Relaxed structures: CaTi2Ir2

One point defect at a time was put into CaTi2Ir2: Ca vacancy; Ca-on-Ti antisite; Ir interstitial. The perfect cell has 25 atoms. Its lattice was held, and the atoms relaxed.

A neutral Ca vacancy in CaTi2Ir2 (I4/mmm), 25-atom cell, relaxed in r2SCAN:
{"group": "I4/m", "cell": {"a": 9.451, "c": 10.848}, "sites": [["Ca", "8h", 0.0968, 0.2976, 0.5], ["Ir", "4e", 0, 0, 0.3783], ["Ir", "16i", 0.1032, 0.304, 0.1196], ["Ti", "4d", 0, 0.5, 0.25], ["Ti", "16i", 0.0995, 0.7998, 0.2464]]}

A neutral Ca vacancy in CaTi2Ir2 (I4/mmm), 25-atom cell, relaxed in PBEsol:
{"group": "I4/m", "cell": {"a": 9.381, "c": 10.787}, "sites": [["Ca", "8h", 0.0972, 0.2976, 0.5], ["Ir", "4e", 0, 0, 0.3783], ["Ir", "16i", 0.1031, 0.3038, 0.1195], ["Ti", "4d", 0, 0.5, 0.25], ["Ti", "16i", 0.0994, 0.7998, 0.2464]]}

A neutral Ca-on-Ti antisite in CaTi2Ir2 (I4/mmm), 25-atom cell, relaxed in r2SCAN:
{"group": "I-4", "cell": {"a": 9.451, "c": 10.848}, "sites": [["Ca", "2a", 0, 0, 0], ["Ca", "2c", 0, 0.5, 0.25], ["Ca", "8g", 0.1014, 0.3001, 0.5029], ["Ir", "4e", 0, 0, 0.3814], ["Ir", "8g", 0.0997, 0.2986, 0.879], ["Ir", "8g", 0.1109, 0.2815, 0.1147], ["Ti", "2d", 0, 0.5, 0.75], ["Ti", "8g", 0.0997, 0.7992, 0.747], ["Ti", "8g", 0.1, 0.8034, 0.2501]]}

A neutral Ca-on-Ti antisite in CaTi2Ir2 (I4/mmm), 25-atom cell, relaxed in PBEsol:
{"group": "I-4", "cell": {"a": 9.381, "c": 10.787}, "sites": [["Ca", "2a", 0, 0, 0], ["Ca", "2c", 0, 0.5, 0.25], ["Ca", "8g", 0.1012, 0.3001, 0.5028], ["Ir", "4e", 0, 0, 0.3814], ["Ir", "8g", 0.0995, 0.2986, 0.8792], ["Ir", "8g", 0.1109, 0.2817, 0.115], ["Ti", "2d", 0, 0.5, 0.75], ["Ti", "8g", 0.0993, 0.799, 0.7466], ["Ti", "8g", 0.0998, 0.8031, 0.2499]]}

A neutral Ir interstitial in CaTi2Ir2 (I4/mmm), 25-atom cell, relaxed in r2SCAN:
{"group": "C2/m", "cell": {"a": 13.366, "b": 10.848, "c": 9.451, "beta": 135.0}, "sites": [["Ca", "2c", 0, 0, 0.5], ["Ca", "4i", 0.1043, 0.5, 0.9103], ["Ca", "4i", 0.2444, 0, 0.3721], ["Ir", "2a", 0, 0, 0], ["Ir", "4h", 0, 0.3806, 0.5], ["Ir", "8j", 0.1037, 0.1217, 0.8894], ["Ir", "8j", 0.1951, 0.3767, 0.2916], ["Ti", "4g", 0, 0.2377, 0], ["Ti", "8j", 0.0968, 0.2461, 0.3981], ["Ti", "8j", 0.203, 0.2555, 0.802]]}

A neutral Ir interstitial in CaTi2Ir2 (I4/mmm), 25-atom cell, relaxed in PBEsol:
{"group": "C2/m", "cell": {"a": 13.267, "b": 10.787, "c": 9.381, "beta": 135.0}, "sites": [["Ca", "2c", 0, 0, 0.5], ["Ca", "4i", 0.1038, 0.5, 0.9093], ["Ca", "4i", 0.2446, 0, 0.372], ["Ir", "2a", 0, 0, 0], ["Ir", "4h", 0, 0.3802, 0.5], ["Ir", "8j", 0.1037, 0.1215, 0.8891], ["Ir", "8j", 0.195, 0.3772, 0.2914], ["Ti", "4g", 0, 0.2389, 0], ["Ti", "8j", 0.0972, 0.2461, 0.3984], ["Ti", "8j", 0.2033, 0.2557, 0.802]]}
